Relaxed structures: ZrBi

One point defect at a time was put into ZrBi: Bi interstitial; C interstitial. The perfect cell has 32 atoms. Its lattice was held, and the atoms relaxed.

ZrBi (P4/nmm), relaxed in PBEsol (GPAW):
{"group": "P4/nmm", "origin": 2, "cell": {"a": 3.96, "c": 6.253}, "sites": [["Bi", "2c", 0.25, 0.25, 0.3283], ["Zr", "2c", 0.25, 0.25, 0.8479]]}

A neutral Bi interstitial in ZrBi (P4/nmm), 32-atom cell, relaxed in PBEsol (GPAW):
33
Lattice="7.9194 0 6.2528 0 7.9194 6.2528 0 -7.9194 6.2528" pbc="T T T"
Bi 1.98 0.184 4.371
Zr 0.02 -1.924 5.203
Zr 3.94 -1.924 5.203
Zr 3.992 2.028 5.339
Zr 0.09 6.002 5.35
Zr 1.98 3.891 7.113
Zr 1.98 -4.013 7.163
Zr 1.98 0.074 7.189
Zr 5.799 0.099 7.162
Bi 7.32 -2.106 8.247
Bi 0.096 -1.969 8.23
Bi 3.864 -1.969 8.23
Bi 4.559 5.813 8.247
Bi 3.982 2.074 8.318
Bi 4.075 -5.914 8.45
Bi 7.804 2.005 8.45
Zr 1.98 6.31 8.572
Bi 1.98 0.025 10.152
Bi 1.98 -3.917 10.383
Bi 5.817 -3.877 10.424
Bi 1.98 4.013 10.386
Bi 6.062 4.043 10.424
Bi 5.865 0.019 10.45
Zr 7.883 -5.831 11.451
Zr 3.996 2.089 11.451
Zr 3.869 -1.918 11.602
Zr 7.887 2.028 11.592
Bi 1.98 0.586 13.083
Zr 6.139 -4.057 13.334
Zr 5.74 3.862 13.334
Zr 6.08 0.099 13.414
Bi 7.897 2.074 14.571
Bi 6.014 0.019 16.703

A neutral C interstitial in ZrBi (P4/nmm), 32-atom cell, relaxed in PBEsol (GPAW):
{"group": "Fmm2", "cell": {"a": 15.839, "b": 15.839, "c": 12.506}, "sites": [["Bi", "8c", 0, 0.1251, 0.0873], ["Bi", "8c", 0, 0.1271, 0.5826], ["Bi", "8d", 0.126, 0, 0.4172], ["Bi", "8d", 0.1293, 0, 0.9231], ["Bi", "16e", 0.1227, 0.2492, 0.9162], ["Bi", "16e", 0.2476, 0.1279, 0.0885], ["C", "4a", 0, 0, 0.7138], ["Zr", "8c", 0, 0.1154, 0.8271], ["Zr", "8c", 0, 0.1232, 0.326], ["Zr", "8d", 0.1256, 0, 0.1775], ["Zr", "8d", 0.1343, 0, 0.6782], ["Zr", "16e", 0.1255, 0.2491, 0.6772], ["Zr", "16e", 0.2488, 0.1266, 0.3298]]}
